Relaxed structures: Ti3SiCN

One point defect at a time was put into Ti3SiCN: C vacancy; N vacancy; B interstitial. The perfect cell has 48 atoms. Its lattice was held, and the atoms relaxed.

A neutral C vacancy in Ti3SiCN (P-3m1), 48-atom cell, relaxed in r2SCAN:
{"group": "P3m1", "cell": {"a": 6.038, "c": 17.698}, "sites": [["C", "1c", "2/3", "1/3", 0.4275], ["C", "3d", 0.1675, 0.3349, 0.4279], ["C", "3d", 0.3341, 0.1671, 0.5725], ["N", "1b", "1/3", "2/3", 0.9311], ["N", "1c", "2/3", "1/3", 0.0689], ["N", "3d", 0.1667, 0.3333, 0.0688], ["N", "3d", 0.3333, 0.1666, 0.9313], ["Si", "1a", 0, 0, 0.248], ["Si", "1a", 0, 0, 0.7528], ["Si", "3d", 0.0021, 0.5011, 0.2485], ["Si", "3d", 0.5009, 0.0018, 0.7514], ["Ti", "1a", 0, 0, 0.5005], ["Ti", "1a", 0, 0, 0.9999], ["Ti", "1b", "1/3", "2/3", 0.135], ["Ti", "1b", "1/3", "2/3", 0.3641], ["Ti", "1c", "2/3", "1/3", 0.6357], ["Ti", "1c", "2/3", "1/3", 0.8656], ["Ti", "3d", 0.0002, 0.5001, 0.0001], ["Ti", "3d", 0.1632, 0.3264, 0.6386], ["Ti", "3d", 0.1667, 0.3333, 0.8648], ["Ti", "3d", 0.3312, 0.1656, 0.3625], ["Ti", "3d", 0.3333, 0.1667, 0.1351], ["Ti", "3d", 0.5049, 0.0098, 0.4978]]}

A neutral C vacancy in Ti3SiCN (P-3m1), 48-atom cell, relaxed in PBEsol:
{"group": "P3m1", "cell": {"a": 5.994, "c": 17.602}, "sites": [["C", "1b", "1/3", "2/3", 0.4277], ["C", "3d", 0.0008, 0.5004, 0.5723], ["C", "3d", 0.3318, 0.1659, 0.4282], ["N", "1a", 0, 0, 0.9309], ["N", "1b", "1/3", "2/3", 0.069], ["N", "3d", 0, 0.5, 0.9311], ["N", "3d", 0.3334, 0.1667, 0.069], ["Si", "1c", "2/3", "1/3", 0.2481], ["Si", "1c", "2/3", "1/3", 0.7526], ["Si", "3d", 0.1659, 0.3317, 0.2486], ["Si", "3d", 0.167, 0.334, 0.7513], ["Ti", "1a", 0, 0, 0.1345], ["Ti", "1a", 0, 0, 0.3642], ["Ti", "1b", "1/3", "2/3", 0.6358], ["Ti", "1b", "1/3", "2/3", 0.866], ["Ti", "1c", "2/3", "1/3", 0.5005], ["Ti", "1c", "2/3", "1/3", 0.9999], ["Ti", "3d", 0, 0.5, 0.1345], ["Ti", "3d", 0.1666, 0.3332, 0.0001], ["Ti", "3d", 0.1714, 0.3427, 0.498], ["Ti", "3d", 0.3334, 0.1667, 0.8654], ["Ti", "3d", 0.3396, 0.1698, 0.6382], ["Ti", "3d", 0.501, 0.0019, 0.3628]]}

A neutral C vacancy in Ti3SiCN (P-3m1), 48-atom cell, relaxed in r2SCAN+rVV10:
{"group": "P3m1", "cell": {"a": 6.026, "c": 17.674}, "sites": [["C", "1b", "1/3", "2/3", 0.4275], ["C", "3d", 0.0008, 0.5004, 0.5725], ["C", "3d", 0.3318, 0.1659, 0.4279], ["N", "1a", 0, 0, 0.9311], ["N", "1b", "1/3", "2/3", 0.0688], ["N", "3d", 0.3333, 0.1667, 0.0688], ["N", "3d", 0.5, 0.0001, 0.9314], ["Si", "1c", "2/3", "1/3", 0.248], ["Si", "1c", "2/3", "1/3", 0.7528], ["Si", "3d", 0.1656, 0.3313, 0.2485], ["Si", "3d", 0.1675, 0.335, 0.7514], ["Ti", "1a", 0, 0, 0.135], ["Ti", "1a", 0, 0, 0.364], ["Ti", "1b", "1/3", "2/3", 0.6358], ["Ti", "1b", "1/3", "2/3", 0.8656], ["Ti", "1c", "2/3", "1/3", 0.5005], ["Ti", "1c", "2/3", "1/3", 0.9999], ["Ti", "3d", 0, 0.5, 0.1352], ["Ti", "3d", 0.1666, 0.3331, 0.0001], ["Ti", "3d", 0.1714, 0.3429, 0.4979], ["Ti", "3d", 0.3334, 0.1667, 0.8647], ["Ti", "3d", 0.3399, 0.1699, 0.6386], ["Ti", "3d", 0.501, 0.002, 0.3625]]}

A neutral N vacancy in Ti3SiCN (P-3m1), 48-atom cell, relaxed in r2SCAN:
{"group": "P3m1", "cell": {"a": 6.038, "c": 17.698}, "sites": [["C", "1a", 0, 0, 0.5727], ["C", "1b", "1/3", "2/3", 0.427], ["C", "3d", 0.3333, 0.1667, 0.4271], ["C", "3d", 0.5, 0, 0.5725], ["N", "1b", "1/3", "2/3", 0.0694], ["N", "3d", 0.333, 0.1665, 0.0688], ["N", "3d", 0.5007, 0.0014, 0.9312], ["Si", "1c", "2/3", "1/3", 0.2487], ["Si", "1c", "2/3", "1/3", 0.751], ["Si", "3d", 0.166, 0.3321, 0.7515], ["Si", "3d", 0.1668, 0.3337, 0.2485], ["Ti", "1a", 0, 0, 0.133], ["Ti", "1a", 0, 0, 0.3634], ["Ti", "1b", "1/3", "2/3", 0.6356], ["Ti", "1b", "1/3", "2/3", 0.8669], ["Ti", "1c", "2/3", "1/3", 0.4998], ["Ti", "1c", "2/3", "1/3", 0.9996], ["Ti", "3d", 0.1665, 0.3331, 0.4997], ["Ti", "3d", 0.172, 0.3439, 0.0022], ["Ti", "3d", 0.3335, 0.1667, 0.6366], ["Ti", "3d", 0.3399, 0.17, 0.8644], ["Ti", "3d", 0.5, 0.0001, 0.3632], ["Ti", "3d", 0.5006, 0.0012, 0.135]]}

A neutral N vacancy in Ti3SiCN (P-3m1), 48-atom cell, relaxed in PBEsol:
{"group": "P3m1", "cell": {"a": 5.994, "c": 17.602}, "sites": [["C", "1b", "1/3", "2/3", 0.5723], ["C", "1c", "2/3", "1/3", 0.4274], ["C", "3d", 0.1667, 0.3333, 0.4274], ["C", "3d", 0.3333, 0.1667, 0.5722], ["N", "1c", "2/3", "1/3", 0.0697], ["N", "3d", 0.1669, 0.3337, 0.0689], ["N", "3d", 0.3321, 0.1661, 0.9309], ["Si", "1a", 0, 0, 0.2488], ["Si", "1a", 0, 0, 0.7509], ["Si", "3d", 0.0016, 0.5008, 0.7514], ["Si", "3d", 0.5001, 0.0002, 0.2486], ["Ti", "1a", 0, 0, 0.4998], ["Ti", "1a", 0, 0, 0.9995], ["Ti", "1b", "1/3", "2/3", 0.1324], ["Ti", "1b", "1/3", "2/3", 0.3637], ["Ti", "1c", "2/3", "1/3", 0.6355], ["Ti", "1c", "2/3", "1/3", 0.8675], ["Ti", "3d", 0.0002, 0.5001, 0.4998], ["Ti", "3d", 0.1633, 0.3265, 0.8647], ["Ti", "3d", 0.1666, 0.3332, 0.6364], ["Ti", "3d", 0.3321, 0.1661, 0.1345], ["Ti", "3d", 0.3333, 0.1666, 0.3634], ["Ti", "3d", 0.5055, 0.011, 0.0023]]}

A neutral N vacancy in Ti3SiCN (P-3m1), 48-atom cell, relaxed in r2SCAN+rVV10:
{"group": "P3m1", "cell": {"a": 6.026, "c": 17.674}, "sites": [["C", "1a", 0, 0, 0.5726], ["C", "1b", "1/3", "2/3", 0.4271], ["C", "3d", 0.3333, 0.1667, 0.4271], ["C", "3d", 0.5, 0, 0.5724], ["N", "1b", "1/3", "2/3", 0.0693], ["N", "3d", 0.333, 0.1665, 0.0688], ["N", "3d", 0.5007, 0.0015, 0.9312], ["Si", "1c", "2/3", "1/3", 0.2487], ["Si", "1c", "2/3", "1/3", 0.751], ["Si", "3d", 0.1661, 0.3321, 0.7515], ["Si", "3d", 0.1668, 0.3337, 0.2485], ["Ti", "1a", 0, 0, 0.1331], ["Ti", "1a", 0, 0, 0.3633], ["Ti", "1b", "1/3", "2/3", 0.6357], ["Ti", "1b", "1/3", "2/3", 0.8668], ["Ti", "1c", "2/3", "1/3", 0.4998], ["Ti", "1c", "2/3", "1/3", 0.9996], ["Ti", "3d", 0.1665, 0.3331, 0.4997], ["Ti", "3d", 0.1718, 0.3436, 0.0021], ["Ti", "3d", 0.3335, 0.1667, 0.6367], ["Ti", "3d", 0.3395, 0.1698, 0.8644], ["Ti", "3d", 0.5, 0.0001, 0.3631], ["Ti", "3d", 0.5006, 0.0011, 0.135]]}

A neutral B interstitial in Ti3SiCN (P-3m1), 48-atom cell, relaxed in r2SCAN:
{"group": "P3m1", "cell": {"a": 6.038, "c": 17.698}, "sites": [["B", "1a", 0, 0, 0.2471], ["C", "1a", 0, 0, 0.4279], ["C", "1c", "2/3", "1/3", 0.5733], ["C", "3d", 0.0037, 0.5018, 0.4274], ["C", "3d", 0.1666, 0.3332, 0.5732], ["N", "1a", 0, 0, 0.0704], ["N", "1c", "2/3", "1/3", 0.9333], ["N", "3d", 0.0052, 0.5026, 0.0713], ["N", "3d", 0.1667, 0.3334, 0.933], ["Si", "1b", "1/3", "2/3", 0.2499], ["Si", "1b", "1/3", "2/3", 0.7525], ["Si", "3d", 0.3341, 0.167, 0.7526], ["Si", "3d", 0.3818, 0.1909, 0.2495], ["Ti", "1a", 0, 0, 0.6375], ["Ti", "1a", 0, 0, 0.8672], ["Ti", "1b", "1/3", "2/3", 0.0028], ["Ti", "1b", "1/3", "2/3", 0.4994], ["Ti", "1c", "2/3", "1/3", 0.1312], ["Ti", "1c", "2/3", "1/3", 0.3682], ["Ti", "3d", 0.0001, 0.5001, 0.6373], ["Ti", "3d", 0.1635, 0.327, 0.1414], ["Ti", "3d", 0.1643, 0.3287, 0.3606], ["Ti", "3d", 0.3321, 0.166, 0.0016], ["Ti", "3d", 0.3323, 0.1662, 0.5002], ["Ti", "3d", 0.5001, 0.0002, 0.867]]}

A neutral B interstitial in Ti3SiCN (P-3m1), 48-atom cell, relaxed in PBEsol:
{"group": "P3m1", "cell": {"a": 5.994, "c": 17.602}, "sites": [["B", "1a", 0, 0, 0.2471], ["C", "1a", 0, 0, 0.4281], ["C", "1c", "2/3", "1/3", 0.573], ["C", "3d", 0.0038, 0.5019, 0.4276], ["C", "3d", 0.1667, 0.3333, 0.5729], ["N", "1a", 0, 0, 0.0707], ["N", "1c", "2/3", "1/3", 0.9331], ["N", "3d", 0.0055, 0.5028, 0.0716], ["N", "3d", 0.1667, 0.3335, 0.9329], ["Si", "1b", "1/3", "2/3", 0.25], ["Si", "1b", "1/3", "2/3", 0.7524], ["Si", "3d", 0.3338, 0.1669, 0.7525], ["Si", "3d", 0.3824, 0.1912, 0.2496], ["Ti", "1a", 0, 0, 0.6373], ["Ti", "1a", 0, 0, 0.8678], ["Ti", "1b", "1/3", "2/3", 0.0025], ["Ti", "1b", "1/3", "2/3", 0.4995], ["Ti", "1c", "2/3", "1/3", 0.1306], ["Ti", "1c", "2/3", "1/3", 0.3684], ["Ti", "3d", 0.0001, 0.5, 0.6371], ["Ti", "3d", 0.1637, 0.3274, 0.1408], ["Ti", "3d", 0.1643, 0.3286, 0.3607], ["Ti", "3d", 0.3323, 0.1661, 0.0017], ["Ti", "3d", 0.3324, 0.1662, 0.5002], ["Ti", "3d", 0.5001, 0.0002, 0.8676]]}

A neutral B interstitial in Ti3SiCN (P-3m1), 48-atom cell, relaxed in r2SCAN+rVV10:
{"group": "P3m1", "cell": {"a": 6.026, "c": 17.674}, "sites": [["B", "1a", 0, 0, 0.2472], ["C", "1a", 0, 0, 0.4279], ["C", "1c", "2/3", "1/3", 0.5733], ["C", "3d", 0.0037, 0.5019, 0.4274], ["C", "3d", 0.1666, 0.3333, 0.5731], ["N", "1a", 0, 0, 0.0704], ["N", "1c", "2/3", "1/3", 0.9334], ["N", "3d", 0.0053, 0.5027, 0.0713], ["N", "3d", 0.1667, 0.3334, 0.933], ["Si", "1b", "1/3", "2/3", 0.2499], ["Si", "1b", "1/3", "2/3", 0.7525], ["Si", "3d", 0.334, 0.167, 0.7526], ["Si", "3d", 0.3821, 0.191, 0.2495], ["Ti", "1a", 0, 0, 0.6376], ["Ti", "1a", 0, 0, 0.8671], ["Ti", "1b", "1/3", "2/3", 0.0028], ["Ti", "1b", "1/3", "2/3", 0.4994], ["Ti", "1c", "2/3", "1/3", 0.1312], ["Ti", "1c", "2/3", "1/3", 0.3682], ["Ti", "3d", 0.0001, 0.5001, 0.6374], ["Ti", "3d", 0.1635, 0.327, 0.1415], ["Ti", "3d", 0.1643, 0.3287, 0.3605], ["Ti", "3d", 0.3322, 0.1661, 0.0016], ["Ti", "3d", 0.3323, 0.1662, 0.5002], ["Ti", "3d", 0.5001, 0.0002, 0.8669]]}
